Computed properties of Sc2CoCGe (C2/m)

Sc2CoCGe was built from Sc2FeSiGe (C2/m) by replacing Fe by Co, then replacing Si by C.

How was it computed?
r2SCAN: meta-GGA DFT (our DFT code), gave the structure
HSE06: hybrid DFT (our DFT code), relaxed for itself
PBEsol: plane-wave DFT (GPAW), relaxed for itself
SevenNet-l3i5: machine-learned potential, relaxed for itself

Computing times, on virtual CPUs of a shared AMD EPYC server
Method | k-points | One run
r2SCAN (our DFT code) | 9×9×4 | 85 s on 1 CPU
PBEsol (GPAW) | 9×9×4 | not given
r2SCAN+rVV10 (our DFT code) | 9×9×4 | 61 s on 1 CPU
HSE06 (our DFT code) | 9×9×4 | 53 s on 8 CPUs
SevenNet-l3i5 | n/a | under 1 s on 1 CPU
PBEsol+DMFT (w2dynamics) | 10×10×10 | not given
One run is the wall time to compute the 10-atom cell from scratch, at fixed geometry with those k-points, plus any analysis of its bands, orbitals and charges, which differs between methods. DMFT's k-points and times are for primitive cells, which can have fewer atoms, and one run covers its bands and all the iterations of its loop.

The properties listed below are for a state with no moment on Co. The formation energy's elemental references include diamond-cubic C. HSE06 tends to make a metal's bands too wide and its moments too large, so a GGA is often nearer to measurement. The density of states is a broadened average over interpolated bands, and can be 20% or more from the value at the Fermi level itself.

Where are the atoms?
data_Sc2CoCGe
_symmetry_space_group_name_H-M 'C2/m'
_symmetry_Int_Tables_number 12
_cell_length_a 9.948
_cell_length_b 3.505
_cell_length_c 9.138
_cell_angle_alpha 90
_cell_angle_beta 117.98
_cell_angle_gamma 90
loop_
_atom_site_label
_atom_site_fract_x
_atom_site_fract_y
_atom_site_fract_z
C1 0.3266 0 0.4239
Sc1 0.0072 0 0.6484
Sc2 0.1957 0 0.1329
Co1 0.2689 0 0.6031
Ge1 0.4747 0 0.1257

What does the calculation predict?
Property | Method and value
Formation energy (eV/atom) | r2SCAN gives −0.498, HSE06 gives −0.362, PBEsol gives −0.547, SevenNet-l3i5 gives −0.561
Volume per atom (Å³) | r2SCAN gives 14.07, HSE06 gives 14.06, PBEsol gives 13.72, SevenNet-l3i5 gives 14.27
Density of states at E_F (states/eV per atom) | r2SCAN gives 0.53, HSE06 gives 0.39, PBEsol gives 0.59

It has no band gap in r2SCAN, and the states at the Fermi level are mainly Sc d and Co d. It has none in HSE06 either. Dynamical mean-field theory (PBEsol+DMFT in w2dynamics; U = 7.3 eV and J = 0.88 eV on Co d) describes the paramagnet at 600 K. Such results depend on U and J. The paramagnet is a Fermi liquid. It has a mass enhancement of 1.1 and no large unscreened d moment.